Relaxed structures: Si2SnGe

One point defect at a time was put into Si2SnGe: Sn vacancy (site 1 of 2); Ge-on-Sn antisite (site 2 of 2). The perfect cell has 24 atoms. Its lattice was held, and the atoms relaxed.

Si2SnGe (Pmm2), relaxed in PBEsol (GPAW):
{"group": "Pmm2", "cell": {"a": 4.082, "b": 12.301, "c": 5.746}, "sites": [["Ge", "1d", 0.5, 0.5, 0.7455], ["Ge", "2g", 0, 0.3449, 0.2475], ["Si", "1b", 0, 0.5, 0.9846], ["Si", "1c", 0.5, 0, 0.5176], ["Si", "2g", 0, 0.1803, 0.0181], ["Si", "2h", 0.5, 0.3465, 0.4835], ["Sn", "1a", 0, 0, 0.2523], ["Sn", "2h", 0.5, 0.1779, 0.7509]]}

A neutral Sn vacancy (site 1 of 2) in Si2SnGe (Pmm2), 24-atom cell, relaxed in PBEsol (GPAW):
23
Lattice="-5.7463 4.0821 0 -5.7463 -4.0821 0 0 0 12.3011" pbc="T T T"
Sn -9.992 -0.111 2.155
Sn -4.246 0.111 2.155
Si -8.54 2.041 2.163
Sn -7.519 -2.041 3.988
Si -5.741 -3.999 4.313
Si -5.741 -0.083 4.313
Sn -7.184 2.041 4.35
Si -3.019 -2.041 6.412
Ge -10.153 0.018 6.375
Ge -4.407 -0.018 6.375
Si -3.027 2.041 6.362
Ge -7.269 -2.041 8.327
Si -5.877 0.003 8.326
Si -0.131 -0.003 8.326
Ge -7.26 2.041 8.311
Si -3.014 -2.041 10.211
Ge -10.114 0.006 10.26
Ge -4.367 -0.006 10.26
Si -2.949 2.041 10.342
Si -7.196 -2.041 12.228
Si -5.771 -3.956 12.266
Si -5.771 -0.126 12.266
Sn -7.193 2.041 12.271

A neutral Ge-on-Sn antisite (site 2 of 2) in Si2SnGe (Pmm2), 24-atom cell, relaxed in PBEsol (GPAW):
{"group": "Amm2", "cell": {"a": 12.301, "b": 8.164, "c": 11.493}, "sites": [["Ge", "2a", 0, 0, 0.8735], ["Ge", "4c", 0.3401, 0, 0.8762], ["Ge", "4c", 0.3444, 0, 0.3757], ["Ge", "4e", 0.5, 0.2498, 0.627], ["Si", "2b", 0.5, 0, 0.0062], ["Si", "2b", 0.5, 0, 0.5068], ["Si", "4c", 0.1694, 0, 0.9879], ["Si", "4c", 0.1801, 0, 0.4911], ["Si", "4d", 0, 0.2382, 0.749], ["Si", "8f", 0.345, 0.2493, 0.2568], ["Sn", "2a", 0, 0, 0.3738], ["Sn", "8f", 0.1744, 0.2499, 0.6246]]}
